Relaxed structures: Ti2Bi

In Ti2Bi, one Bi atom in 10 was replaced by Sn or Pb. All runs used one cell of 30 atoms, in which the atoms and the lattice relaxed.

Sn substituting for Bi in Ti2Bi (I4/mmm), 1 in 10, relaxed in r2SCAN:
{"group": "I4", "cell": {"a": 9.207, "c": 14.352}, "sites": [["Bi", "2a", 0, 0, 0.4468], ["Bi", "8c", 0.0967, 0.3017, 0.6526], ["Bi", "8c", 0.0998, 0.2992, 0.9469], ["Sn", "2a", 0, 0, 0.1567], ["Ti", "2a", 0, 0, 0.6489], ["Ti", "2a", 0, 0, 0.957], ["Ti", "4b", 0, 0.5, 0.3011], ["Ti", "8c", 0.0987, 0.2901, 0.1486], ["Ti", "8c", 0.0988, 0.8004, 0.2988], ["Ti", "8c", 0.1001, 0.3001, 0.4503], ["Ti", "8c", 0.1008, 0.8005, 0.7998]]}

Sn substituting for Bi in Ti2Bi (I4/mmm), 1 in 10, relaxed in PBEsol:
{"group": "I4", "cell": {"a": 8.955, "c": 14.596}, "sites": [["Bi", "2a", 0, 0, 0.8438], ["Bi", "8c", 0.0959, 0.3026, 0.0549], ["Bi", "8c", 0.0992, 0.2992, 0.3442], ["Sn", "2a", 0, 0, 0.5602], ["Ti", "2a", 0, 0, 0.0394], ["Ti", "2a", 0, 0, 0.368], ["Ti", "4b", 0, 0.5, 0.2008], ["Ti", "8c", 0.0983, 0.7989, 0.6991], ["Ti", "8c", 0.0996, 0.2892, 0.539], ["Ti", "8c", 0.1005, 0.2993, 0.8601], ["Ti", "8c", 0.1014, 0.8007, 0.1993]]}

Pb substituting for Bi in Ti2Bi (I4/mmm), 1 in 10, relaxed in r2SCAN:
{"group": "I4", "cell": {"a": 9.251, "c": 14.306}, "sites": [["Bi", "2a", 0, 0, 0.4477], ["Bi", "8c", 0.0989, 0.3007, 0.6525], ["Bi", "8c", 0.0998, 0.2997, 0.9475], ["Pb", "2a", 0, 0, 0.1517], ["Ti", "2a", 0, 0, 0.6517], ["Ti", "2a", 0, 0, 0.9488], ["Ti", "4b", 0, 0.5, 0.3006], ["Ti", "8c", 0.0986, 0.8, 0.2999], ["Ti", "8c", 0.0997, 0.2964, 0.151], ["Ti", "8c", 0.1002, 0.3001, 0.4486], ["Ti", "8c", 0.1007, 0.7997, 0.8001]]}

Pb substituting for Bi in Ti2Bi (I4/mmm), 1 in 10, relaxed in PBEsol:
{"group": "I4", "cell": {"a": 9.07, "c": 14.371}, "sites": [["Bi", "2a", 0, 0, 0.4467], ["Bi", "8c", 0.0989, 0.3009, 0.6533], ["Bi", "8c", 0.0998, 0.2998, 0.9467], ["Pb", "2a", 0, 0, 0.1528], ["Ti", "2a", 0, 0, 0.6466], ["Ti", "2a", 0, 0, 0.9536], ["Ti", "4b", 0, 0.5, 0.3006], ["Ti", "8c", 0.0983, 0.7995, 0.3001], ["Ti", "8c", 0.1001, 0.2968, 0.1459], ["Ti", "8c", 0.1002, 0.2999, 0.4537], ["Ti", "8c", 0.1008, 0.7997, 0.8]]}
